Trigonal V2GeSn from first principles

V2GeSn was modelled from Si2GeSn (P3m1; itself made from Si by substitution) by replacing Si by Pb, then replacing Pb by V.

How was it computed?
Structure relaxed by PBE in the program VASP.

Computing times, on virtual CPUs of a shared server
Method | k-points | One run
PBE (VASP) | 11×11×4 | 87 s on 1 CPU
revTPSS (VASP) | 11×11×4 | 4.2 min on 1 CPU
One run is the wall time to compute the 4-atom cell from scratch, at fixed geometry with those k-points, plus any analysis of its bands, orbitals and charges, which differs between methods.

The cell's proportions changed by 44% as it relaxed. A machine-learned potential finds that this structure, once disturbed, distorts and gains at least 598 meV per atom. The density of states is a broadened average over interpolated bands, and can be 20% or more from the value at the Fermi level itself. The Fermi velocity is from interpolated bands, which at times puts it 10 to 20% too low.

Where are the atoms?
The crystal is trigonal, P3m1 (No. 156), with a = 3.062 Å, c = 9.631 Å. Its sites are V 1b (1/3, 2/3, 0.408), 1c (2/3, 1/3, 0.577); Ge 1b (1/3, 2/3, 0.140); Sn 1c (2/3, 1/3, 0.875).

What does the calculation predict?
Property | PBE
Formation energy (eV/atom) | 0.562
Volume per atom (Å³) | 19.56
Density of states at E_F (states/eV per atom) | 1.12
Mean Fermi velocity (10⁵ m/s) | 3.0

It has no band gap in PBE, and the states at the Fermi level are mainly V d. The machine-learned potential MACE-MPA-0 has no result, as it relaxes the parent to another structure.

What is known of its stability?
In PBE it is unstable against its elements.